Relaxed structures: Hg4Zn4S7Se

A uniaxial stress strained Hg4Zn4S7Se along [0001]. Positive strain is tensile. The atoms and the rest of the lattice relaxed, so that the only stress is the imposed one.

Hg4Zn4S7Se (P3m1), -1.5% uniaxial strain along [0001], relaxed in PBE:
{"group": "P3m1", "cell": {"a": 4.069, "c": 26.453}, "sites": [["Hg", "1a", 0, 0, 0.1296], ["Hg", "1a", 0, 0, 0.6243], ["Hg", "1c", "2/3", "1/3", 0.4908], ["Hg", "1c", "2/3", "1/3", 0.7583], ["S", "1a", 0, 0, 0.2261], ["S", "1a", 0, 0, 0.4536], ["S", "1a", 0, 0, 0.7204], ["S", "1c", "2/3", "1/3", 0.092], ["S", "1c", "2/3", "1/3", 0.3401], ["S", "1c", "2/3", "1/3", 0.5869], ["S", "1c", "2/3", "1/3", 0.8549], ["Se", "1a", 0, 0, 0.9732], ["Zn", "1a", 0, 0, 0.3651], ["Zn", "1a", 0, 0, 0.8798], ["Zn", "1c", "2/3", "1/3", 0.0037], ["Zn", "1c", "2/3", "1/3", 0.2513]]}

Hg4Zn4S7Se (P3m1), -3% uniaxial strain along [0001], relaxed in PBE:
{"group": "P3m1", "cell": {"a": 4.089, "c": 26.05}, "sites": [["Hg", "1a", 0, 0, 0.129], ["Hg", "1a", 0, 0, 0.6236], ["Hg", "1c", "2/3", "1/3", 0.4902], ["Hg", "1c", "2/3", "1/3", 0.7575], ["S", "1a", 0, 0, 0.2267], ["S", "1a", 0, 0, 0.4542], ["S", "1a", 0, 0, 0.721], ["S", "1c", "2/3", "1/3", 0.0926], ["S", "1c", "2/3", "1/3", 0.3407], ["S", "1c", "2/3", "1/3", 0.5875], ["S", "1c", "2/3", "1/3", 0.8554], ["Se", "1a", 0, 0, 0.9737], ["Zn", "1a", 0, 0, 0.3647], ["Zn", "1a", 0, 0, 0.8793], ["Zn", "1c", "2/3", "1/3", 0.0032], ["Zn", "1c", "2/3", "1/3", 0.251]]}

Hg4Zn4S7Se (P3m1), -4.5% uniaxial strain along [0001], relaxed in PBE:
{"group": "P3m1", "cell": {"a": 4.11, "c": 25.647}, "sites": [["Hg", "1a", 0, 0, 0.1283], ["Hg", "1a", 0, 0, 0.6227], ["Hg", "1c", "2/3", "1/3", 0.4894], ["Hg", "1c", "2/3", "1/3", 0.7566], ["S", "1a", 0, 0, 0.2274], ["S", "1a", 0, 0, 0.4549], ["S", "1a", 0, 0, 0.7215], ["S", "1c", "2/3", "1/3", 0.0933], ["S", "1c", "2/3", "1/3", 0.3414], ["S", "1c", "2/3", "1/3", 0.5882], ["S", "1c", "2/3", "1/3", 0.8559], ["Se", "1a", 0, 0, 0.9742], ["Zn", "1a", 0, 0, 0.3642], ["Zn", "1a", 0, 0, 0.8787], ["Zn", "1c", "2/3", "1/3", 0.0026], ["Zn", "1c", "2/3", "1/3", 0.2506]]}

Hg4Zn4S7Se (P3m1), -4.5% uniaxial strain along [0001], other dimensions held, relaxed in PBE:
{"group": "P3m1", "cell": {"a": 4.049, "c": 25.647}, "sites": [["Hg", "1a", 0, 0, 0.129], ["Hg", "1a", 0, 0, 0.6235], ["Hg", "1c", "2/3", "1/3", 0.4899], ["Hg", "1c", "2/3", "1/3", 0.7577], ["S", "1a", 0, 0, 0.2272], ["S", "1a", 0, 0, 0.4541], ["S", "1a", 0, 0, 0.7213], ["S", "1c", "2/3", "1/3", 0.0927], ["S", "1c", "2/3", "1/3", 0.3409], ["S", "1c", "2/3", "1/3", 0.5876], ["S", "1c", "2/3", "1/3", 0.856], ["Se", "1a", 0, 0, 0.9739], ["Zn", "1a", 0, 0, 0.3639], ["Zn", "1a", 0, 0, 0.8789], ["Zn", "1c", "2/3", "1/3", 0.0028], ["Zn", "1c", "2/3", "1/3", 0.2506]]}
